Computed properties of Hf3Ir6Zn2Ga (Immm)

This crystal was built from HfRh2Zn (Fm-3m) by replacing 33.3% of the Zn by Ga in an ordered pattern, then replacing Rh by Ir.

How was it computed?
r2SCAN: meta-GGA DFT (our DFT code), gave the structure
HSE06: hybrid DFT (our DFT code), relaxed for itself
PBEsol: plane-wave DFT (our DFT code), relaxed for itself

Computing times, on virtual CPUs of a shared AMD EPYC server
Method | k-points | One run
r2SCAN (our DFT code) | 7×7×7 | 2.5 min on 1 CPU
PBEsol (our DFT code) | 7×7×7 | 97 s on 1 CPU
OFR2 (VASP) | 7×7×7 | not given
r2SCAN+rVV10 (VASP) | 7×7×7 | not given
HSE06 (our DFT code) | 7×7×7 | 50 s on 16 CPUs
HSEsol (our DFT code) | 7×7×7 | 49 s on 16 CPUs
One run is the wall time to compute the 12-atom cell from scratch, at fixed geometry with those k-points, plus any analysis of its bands, orbitals and charges, which differs between methods.

HSE06 tends to make a metal's bands too wide and its moments too large, so a GGA is often nearer to measurement. The density of states is a broadened average over interpolated bands, and can be 20% or more from the value at the Fermi level itself.

Where are the atoms?
The crystal is orthorhombic (Immm). Its primitive cell in extended XYZ format, in Å:
12
Lattice="-3.0317 0 -3.0317 0 -6.7385 0 -3.0343 3.3693 6.066" pbc="T T T"
Ga 0 -3.369 0
Zn -3.046 -3.369 3.046
Zn -3.02 0 -0.012
Ir -1.516 -5.025 -1.516
Ir -4.556 1.671 1.524
Ir -1.51 -1.698 1.51
Ir -1.516 -1.714 -1.516
Ir -4.556 -1.671 1.524
Ir -1.51 -5.041 1.51
Hf 0 0 0
Hf -3.011 0 3.011
Hf -3.055 -3.369 0.023

What does the calculation predict?
Property | Method and value
Formation energy (eV/atom) | r2SCAN gives −0.813, HSE06 gives −0.908, PBEsol gives −0.715
Volume per atom (Å³) | r2SCAN gives 15.49, HSE06 gives 15.48, PBEsol gives 15.29
Bulk modulus (GPa) | PBEsol gives 234
Density of states within 0.4 eV of E_F (states/eV per atom) | r2SCAN gives 0.26, HSE06 gives 0.21, PBEsol gives 0.30
Shear modulus (GPa) | PBEsol gives 79
Debye temperature from elasticity (K) | PBEsol gives 291

It has no band gap in r2SCAN. It has none in HSE06 or HSEsol either.

What is known of its stability?
At 0 K, r2SCAN finds no imaginary vibration at the zone centre.